Trigonal LiFe6Ge4 from first principles

The starting structure is Materials Project mp-624492.

VASP relaxed the atoms and the lattice in PBE, with PBE PAW potentials (Li_sv, Fe_pv, Ge_d), a 520 eV cutoff, Gaussian smearing of 0.1 eV and 6×6×6 k-points along the computed cell's own vectors. The spins are collinear and spin–orbit coupling is left out, so no moment has an orbital part. An atom's moment is the part within a sphere round it, so the atoms' moments needn't add up to the cell's. In a test, such moments on V to Ni lay typically 0.2 to 0.4 μB from measured ordered moments. In a test, a search of spin orders like the one below ended with antiparallel spins for three in four known antiferromagnets, and with parallel ones for seven in eight ferromagnets.

Computing times, on virtual CPUs of a shared Intel Xeon server
Method | k-points | Work | Runs | Total CPU time
PBE (VASP) | 6×6×6 | 1 cell of 22 atoms, relaxed | 8 | 32 h
A total includes any relaxation, mostly from another method's geometry, and further runs for band edges, spin states, other properties or references, whose cells and meshes can differ.

The PBE formation energy is against the pure elements, each relaxed by the same method, and has no fitted corrections. In a test on known compounds, such values lay typically 0.05 eV per atom from measured enthalpies, and over 0.18 in one case of ten. It doesn't show whether the crystal is stable against other compounds.

Property | Method and value
Net spin moment of the 22-atom cell | PBE gives 0.00 μB
Formation energy | PBE gives −0.185 eV/atom
Volume | PBE gives 12.97 Å³ per atom

In PBE the state given has antiparallel spins that cancel, and no gap or one of under 0.1 eV. Its spins started with sizes of 3 μB on Fe. The cell was doubled to hold this order. The crystal was first relaxed from a start with parallel spins, and two other patterns of signs were then tried at that geometry. The lower lay 31 meV per atom of Fe below the first state, so it was relaxed in its turn and is the one given. The first had parallel spins, with a net moment of 22.74 μB for this cell. An order that wasn't tried may lie lower. The relaxation kept the symmetry of the atoms and their starting spins. Any distortions of under 0.02 Å were then averaged out.

The crystal is trigonal (R-3m). Its 22-atom cell in POSCAR format:
LiFe6Ge4
1.0
5.0146 0 0
-2.5073 -4.3428 0
-2.5073 1.4476 -13.1014
Li Fe Ge
2 12 8
Direct
0 0 0
0 0.5 0.5
0.8884 0.4442 0.8448
0.5995 0.5437 0.6552
0.5995 0.0558 0.6552
0.1116 0.0558 0.6552
0.4005 0.4442 0.8448
0.4005 0.9563 0.8448
0.8884 0.9442 0.3448
0.5995 0.0437 0.1552
0.5995 0.5558 0.1552
0.1116 0.5558 0.1552
0.4005 0.9442 0.3448
0.4005 0.4563 0.3448
0.1271 0.5636 0.6907
0.3319 0.6659 0.9978
0.6681 0.8341 0.5022
0.8729 0.9364 0.8093
0.1271 0.0636 0.1907
0.3319 0.1659 0.4978
0.6681 0.3341 0.0022
0.8729 0.4364 0.3093

Spin moments in μB, in the same order of atoms:
PBE: 0.00 0.00 2.02 2.02 2.02 2.02 2.02 2.02 −2.01 −2.01 −2.01 −2.01 −2.01 −2.01 −0.12 −0.02 −0.02 −0.12 0.12 0.02 0.02 0.12

The measured lattice constant a is 5.045 Å (Crystallography Open Database entry 8104029, 1990; one of 2 reports), while PBE gives 5.015 Å. The measured lattice constant c is 19.66 Å (Crystallography Open Database entry 8104029, 1990; one of 2 reports), while PBE gives 19.652 Å.